Orthorhombic Cu2GeO3 from first principles

Cu2GeO3 was built from Cu2GeSe3 (Imm2) by replacing Se by O.

Structure relaxed by r2SCAN in a DFT program. Relaxed separately: PBEsol and the machine-learned potential PET-MAD-S 1.6.

Computing times, on virtual CPUs of a shared AMD EPYC server
Method | k-points | One run
r2SCAN | 12×12×12 | 2.2 min on 1 CPU
PBEsol | 12×12×12 | 1.7 min on 1 CPU
HISS | 10×10×10 | 3.2 min on 8 CPUs
HSE06 | 10×10×10 | 78 s on 8 CPUs
PET-MAD-S 1.6 | n/a | under 1 s on 1 CPU
One run is the wall time to compute the 6-atom cell from scratch, at fixed geometry with those k-points, plus any analysis of its bands, orbitals and charges, which differs between methods.

The cell's proportions changed by 23% as it relaxed. A machine-learned potential finds that this structure, once disturbed, distorts and gains at least 21 meV per atom. The density of states is a broadened average over interpolated bands, and can be 20% or more from the value at the Fermi level itself.

data_Cu2GeO3
_symmetry_space_group_name_H-M 'Imm2'
_symmetry_Int_Tables_number 44
_cell_length_a 2.998
_cell_length_b 10.92
_cell_length_c 4.342
_cell_angle_alpha 90
_cell_angle_beta 90
_cell_angle_gamma 90
loop_
_atom_site_label
_atom_site_fract_x
_atom_site_fract_y
_atom_site_fract_z
Cu1 0 0.2801 0.9939
Ge1 0 0 0.0258
O1 0 0.5 0.2981
O2 0 0.1342 0.248

At 0 K, PBEsol finds it unstable, with imaginary vibration at the zone centre (down to 82i cm⁻¹).

Property | Method and value
Formation energy (eV/atom) | r2SCAN gives −0.967, PBEsol gives −0.871
Volume per atom (Å³) | r2SCAN gives 11.84, PBEsol gives 11.73, PET-MAD-S 1.6 gives 11.95
Density of states at E_F (states/eV per atom) | r2SCAN gives 0.10, PBEsol gives 0.14
Highest phonon at Γ (cm⁻¹) | PBEsol gives 666, PET-MAD-S 1.6 gives 720

It has no band gap in r2SCAN, and the states at the Fermi level are mainly Cu d and O p.